Hexagonal ZrAuIn from first principles

The starting structure is a calculated one from the Alexandria database (agm002194372).

r2SCAN: meta-GGA DFT (our DFT code), gave the structure
HSE06: hybrid DFT (our DFT code), at the r2SCAN geometry
PBEsol: plane-wave DFT (our DFT code), relaxed for itself
PET-OMat-S: machine-learned potential, relaxed for itself

Computing times, on virtual CPUs of a shared AMD EPYC server
Method | k-points | One run
r2SCAN (our DFT code) | 5×5×7 | 56 s on 1 CPU
r2SCAN (VASP) | 5×5×7 | not given
PBEsol (our DFT code) | 5×5×7 | 29 s on 1 CPU
r2SCAN+SOC (our DFT code) | 5×5×7 | 81 s on 2 CPUs
HSE06 (our DFT code) | 5×5×7 | 92 s on 6 CPUs
HISS (our DFT code) | 5×5×7 | 59 s on 6 CPUs
PET-OMat-S | n/a | under 1 s on 1 CPU
One run is the wall time to compute the 9-atom cell from scratch, at fixed geometry with those k-points, plus any analysis of its bands, orbitals and charges, which differs between methods.

HSE06 tends to make a metal's bands too wide and its moments too large, so a GGA is often nearer to measurement. The density of states is a broadened average over interpolated bands, and can be 20% or more from the value at the Fermi level itself.

Property | Method and value
Formation energy (eV/atom) | r2SCAN gives −0.519, PBEsol gives −0.478, PET-OMat-S gives −0.427
Volume per atom (Å³) | r2SCAN gives 20.65, PBEsol gives 20.17, PET-OMat-S gives 21.00
Bulk modulus (GPa) | PBEsol gives 133, PET-OMat-S gives 111
Density of states at E_F (states/eV per atom) | r2SCAN gives 0.45, HSE06 gives 0.32, PBEsol gives 0.53
Shear modulus (GPa) | PBEsol gives 56, PET-OMat-S gives 44
Debye temperature from elasticity (K) | PBEsol gives 275, PET-OMat-S gives 246
Highest phonon at Γ (cm⁻¹) | PBEsol gives 186, PET-OMat-S gives 175

It has no band gap in r2SCAN, and the states at the Fermi level are mainly Zr d. It has none in HSE06 or HISS either.

At 0 K, PBEsol finds it unstable, with imaginary vibration at the zone centre (down to 32i cm⁻¹).

data_ZrAuIn
_symmetry_space_group_name_H-M 'P-62m'
_symmetry_Int_Tables_number 189
_cell_length_a 7.199
_cell_length_b 7.199
_cell_length_c 4.141
_cell_angle_alpha 90
_cell_angle_beta 90
_cell_angle_gamma 120
loop_
_atom_site_label
_atom_site_fract_x
_atom_site_fract_y
_atom_site_fract_z
Zr1 0 0.5893 0
In1 0 0.2586 0.5
Au1 0 0 0
Au2 0.3333 0.6667 0.5